Relaxed structures: SnPtS2Te2

Biaxial strain was applied to SnPtS2Te2 in the (001) plane. Positive strain is tensile. Indices refer to the conventional cell of the ordered crystal (P2/m). The atoms and the rest of the lattice relaxed, so that the only stress is the imposed one.

SnPtS2Te2 (P2/m), relaxed in PBEsol (GPAW) (doubtful):
{"group": "P2/m", "cell": {"a": 5.614, "b": 3.903, "c": 6.628, "beta": 95.38}, "sites": [["Pt", "1a", 0, 0, 0], ["S", "2m", 0.2261, 0, 0.7115], ["Sn", "1f", 0, 0.5, 0.5], ["Te", "2n", 0.2849, 0.5, 0.1623]]}

SnPtS2Te2 (P2/m), -1.5% biaxial strain in the (001) plane, relaxed in PBEsol (GPAW) (doubtful):
{"group": "P2/m", "cell": {"a": 5.53, "b": 3.845, "c": 6.692, "beta": 94.47}, "sites": [["Pt", "1a", 0, 0, 0], ["S", "2m", 0.2292, 0, 0.7107], ["Sn", "1f", 0, 0.5, 0.5], ["Te", "2n", 0.2903, 0.5, 0.1621]]}

SnPtS2Te2 (P2/m), -0.75% biaxial strain in the (001) plane, relaxed in PBEsol (GPAW) (doubtful):
{"group": "P2/m", "cell": {"a": 5.572, "b": 3.874, "c": 6.659, "beta": 94.92}, "sites": [["Pt", "1a", 0, 0, 0], ["S", "2m", 0.2276, 0, 0.711], ["Sn", "1f", 0, 0.5, 0.5], ["Te", "2n", 0.2876, 0.5, 0.1621]]}

SnPtS2Te2 (P2/m), +0.75% biaxial strain in the (001) plane, relaxed in PBEsol (GPAW) (doubtful):
{"group": "P2/m", "cell": {"a": 5.656, "b": 3.932, "c": 6.599, "beta": 95.86}, "sites": [["Pt", "1a", 0, 0, 0], ["S", "2m", 0.2245, 0, 0.7121], ["Sn", "1f", 0, 0.5, 0.5], ["Te", "2n", 0.2822, 0.5, 0.1625]]}

SnPtS2Te2 (P2/m), +1.5% biaxial strain in the (001) plane, relaxed in PBEsol (GPAW) (doubtful):
{"group": "P2/m", "cell": {"a": 5.699, "b": 3.962, "c": 6.572, "beta": 96.33}, "sites": [["Pt", "1a", 0, 0, 0], ["S", "2m", 0.223, 0, 0.7127], ["Sn", "1f", 0, 0.5, 0.5], ["Te", "2n", 0.2795, 0.5, 0.1627]]}

SnPtS2Te2 (P2/m), +1.5% biaxial strain in the (001) plane, other dimensions held, relaxed in PBEsol (GPAW) (doubtful):
{"group": "P2/m", "cell": {"a": 5.698, "b": 3.962, "c": 6.629, "beta": 95.47}, "sites": [["Pt", "1a", 0, 0, 0], ["S", "2m", 0.2217, 0, 0.7108], ["Sn", "1f", 0, 0.5, 0.5], ["Te", "2n", 0.278, 0.5, 0.16]]}
